Relaxed structures: FeCo2PtNi4

In FeCo2PtNi4, every Pt atom was replaced by Mn or Pd. Each began in the structure of FeCo2PtNi4, and the atoms and the lattice relaxed within its symmetry.

FeCo2PtNi4 (P-4m2), spin-polarized, relaxed in RPBE (VASP):
{"group": "P-4m2", "cell": {"a": 3.653, "c": 7.191}, "sites": [["Co", "2g", 0, 0.5, 0.2587], ["Fe", "1d", 0, 0, 0.5], ["Ni", "1b", 0.5, 0.5, 0], ["Ni", "1c", 0.5, 0.5, 0.5], ["Ni", "2g", 0, 0.5, 0.7408], ["Pt", "1a", 0, 0, 0]]}

FeCo2MnNi4 (P-4m2), spin-polarized, relaxed in PBEsol (GPAW):
{"group": "P-4m2", "cell": {"a": 3.52, "c": 6.912}, "sites": [["Co", "2g", 0, 0.5, 0.2536], ["Fe", "1d", 0, 0, 0.5], ["Mn", "1a", 0, 0, 0], ["Ni", "1b", 0.5, 0.5, 0], ["Ni", "1c", 0.5, 0.5, 0.5], ["Ni", "2g", 0, 0.5, 0.7481]]}

FeCo2MnNi4 (P-4m2), spin-polarized, relaxed in RPBE (VASP):
{"group": "P-4m2", "cell": {"a": 3.612, "c": 7.112}, "sites": [["Co", "2g", 0, 0.5, 0.2565], ["Fe", "1d", 0, 0, 0.5], ["Mn", "1a", 0, 0, 0], ["Ni", "1b", 0.5, 0.5, 0], ["Ni", "1c", 0.5, 0.5, 0.5], ["Ni", "2g", 0, 0.5, 0.7462]]}

FeCo2PdNi4 (P-4m2), spin-polarized, relaxed in RPBE (VASP):
{"group": "P-4m2", "cell": {"a": 3.646, "c": 7.19}, "sites": [["Co", "2g", 0, 0.5, 0.2603], ["Fe", "1d", 0, 0, 0.5], ["Ni", "1b", 0.5, 0.5, 0], ["Ni", "1c", 0.5, 0.5, 0.5], ["Ni", "2g", 0, 0.5, 0.7405], ["Pd", "1a", 0, 0, 0]]}
